TlInBi2 (P4/mmm)

The starting structure is that of InBi (P4/nmm), with half of the In replaced by Tl in one ordered arrangement.

Method
The geometry is from PBE (Quantum ESPRESSO, 50 Ry cutoff) under symmetry constraints. Single-point runs followed with all-electron PBE+SOC (Elk). Values from the machine-learned potential PET-OMAD-S follow a separate relaxation.

Computing times, on virtual CPUs of a shared server
Method | k-points | One run
PBE (Quantum ESPRESSO) | 8×8×8 | 2.8 min on 2 CPUs
PBE+SOC (Elk) | 8×8×8 | not given
rSCAN (GPAW) | 8×8×8 | not given
PET-OMAD-S | n/a | under 1 s on 1 CPU
One run is the wall time to compute the 4-atom cell from scratch, at fixed geometry with those k-points, plus any analysis of its bands, orbitals and charges, which differs between methods.

The density of states is a broadened average over interpolated bands, and can be 20% or more from the value at the Fermi level itself. The Fermi velocity is from interpolated bands, which at times puts it 10 to 20% too low. A review of the runs doubts the density of states and mean Fermi velocity, as the k-mesh, or the interpolation on it, may be too coarse.

Structure
The crystal is tetragonal (P4/mmm). Its primitive cell in extended XYZ format, in Å:
4
Lattice="4.9031 0 0 0 4.9031 0 0 0 5.2008" pbc="T T T"
In 0 0 0
Tl 2.452 2.452 0
Bi 2.452 0 2.6
Bi 0 2.452 2.6

Properties
Property | PBE | PBE+SOC | PET-OMAD-S
Formation energy (eV/atom) | 0.021 | n/a | −0.006
Volume per atom (Å³) | 31.26 | n/a | 29.07
Bulk modulus (GPa) | n/a | n/a | 44
Density of states at E_F (states/eV per atom) | 0.50 | 0.51 | n/a
Mean Fermi velocity (10⁵ m/s) | 6.5 | 5.3 | n/a

It has no band gap in PBE, and the states at the Fermi level are mainly Bi p.

Stability
At 0 K, PET-OMAD-S finds a vibration that is very soft or unstable. In PBE it is unstable against its elements.